Cubic MnRhNiGe from first principles

This crystal was modelled from MnRhNiSn (F-43m; itself made from Ni2MnSn by substitution) by replacing Sn by Ge.

Structure relaxed by PBEsol in the program Quantum ESPRESSO. Relaxed separately: the machine-learned potential PET-OMat-S, r2SCAN (VASP) and PBE (GPAW).

Computing times, on virtual CPUs of a shared server
Method | k-points | One run
PBEsol (Quantum ESPRESSO) | 10×10×10 | 1.7 min on 4 CPUs
PBE (GPAW) | 10×10×10 | not given
r2SCAN (VASP) | 10×10×10 | not given
PET-OMat-S | n/a | under 1 s on 1 CPU
One run is the wall time to compute the 4-atom cell from scratch, at fixed geometry with those k-points, plus any analysis of its bands, orbitals and charges, which differs between methods.

A machine-learned potential finds that this structure, once disturbed, distorts and gains at least 38 meV per atom. The density of states is a broadened average over interpolated bands, and can be 20% or more from the value at the Fermi level itself. The formation energy's elemental references include antiferromagnetic fcc Mn. The Fermi velocity is from interpolated bands, which at times puts it 10 to 20% too low. The spins were started parallel, and another order may lie lower.

The crystal is cubic (F-43m). Its primitive cell in JSON:
{"lattice_angstrom": [[0.0, 2.9394, 2.9394], [2.9394, 0.0, 2.9394], [2.9394, 2.9394, 0.0]], "species": ["Mn", "Ni", "Rh", "Ge"], "fractional": [[0.0, 0.0, 0.0], [0.25, 0.25, 0.25], [0.75, 0.75, 0.75], [0.5, 0.5, 0.5]]}

At 0 K, local-orbital RPBE in the program SIESTA finds no imaginary vibration at the zone centre, though PET-OMat-S finds it unstable against strain.

Property | PBEsol | PET-OMat-S | r2SCAN | PBE
Formation energy (eV/atom) | −0.282 | −0.289 | n/a | −0.261
Spin moment per atom (μB) | 1.03 | n/a | 1.22 | 1.05
Volume per atom (Å³) | 12.70 | 13.19 | 13.07 | 13.29
Density of states at E_F (states/eV per atom) | 0.79 | n/a | 0.74 | 0.82
Highest phonon at Γ (cm⁻¹) | n/a | 226 | n/a | n/a
Mean Fermi velocity (10⁵ m/s) | 3.6 | n/a | 3.8 | 3.5

It has no band gap in PBEsol, and the states at the Fermi level are mainly Ni d and Rh d.